Relaxed structures: Cs2SnPbCl3Br3

Hydrostatic pressure was applied to Cs2SnPbCl3Br3. The atoms and the lattice relaxed at each pressure.

Cs2SnPbCl3Br3 (Pm), at 1.5 GPa, relaxed in PBE (ABINIT) (doubtful):
{"group": "Pm", "cell": {"a": 7.76, "b": 5.95, "c": 7.768, "beta": 91.64}, "sites": [["Br", "1a", 0.3183, 0, 0.3154], ["Br", "1b", 0.5198, 0.5, 0.0053], ["Br", "1b", 0.9998, 0.5, 0.5183], ["Cl", "1a", 0.191, 0, 0.8252], ["Cl", "1a", 0.6775, 0, 0.686], ["Cl", "1a", 0.8272, 0, 0.1779], ["Cs", "1b", 0.0232, 0.5, 0.0194], ["Cs", "1b", 0.5047, 0.5, 0.5145], ["Pb", "1a", 0.9959, 0, 0.5119], ["Sn", "1a", 0.5147, 0, 0.9981]]}

Cs2SnPbCl3Br3 (Pm), at 3 GPa, relaxed in PBE (ABINIT) (doubtful):
{"group": "Pm", "cell": {"a": 7.602, "b": 5.881, "c": 7.612, "beta": 91.76}, "sites": [["Br", "1a", 0.6822, 0, 0.681], ["Br", "1b", 0.4775, 0.5, 0.0019], ["Br", "1b", 0.9916, 0.5, 0.4743], ["Cl", "1a", 0.1705, 0, 0.8126], ["Cl", "1a", 0.3224, 0, 0.3326], ["Cl", "1a", 0.8313, 0, 0.1634], ["Cs", "1b", 0.4854, 0.5, 0.4996], ["Cs", "1b", 0.9772, 0.5, 0.9706], ["Pb", "1a", 0.4881, 0, 0.0078], ["Sn", "1a", 0.0017, 0, 0.4843]]}

Cs2SnPbCl3Br3 (Pm), at 4.5 GPa, relaxed in PBE (ABINIT) (doubtful):
{"group": "Pm", "cell": {"a": 7.183, "b": 5.787, "c": 7.713, "beta": 92.38}, "sites": [["Br", "1a", 0.6897, 0, 0.699], ["Br", "1b", 0.4669, 0.5, 0.0486], ["Br", "1b", 0.9529, 0.5, 0.4441], ["Cl", "1a", 0.1915, 0, 0.7845], ["Cl", "1a", 0.3434, 0, 0.3503], ["Cl", "1a", 0.8746, 0, 0.1315], ["Cs", "1b", 0.4517, 0.5, 0.5498], ["Cs", "1b", 0.9687, 0.5, 0.9322], ["Pb", "1a", 0.4942, 0, 0.0228], ["Sn", "1a", 0.9944, 0, 0.4652]]}
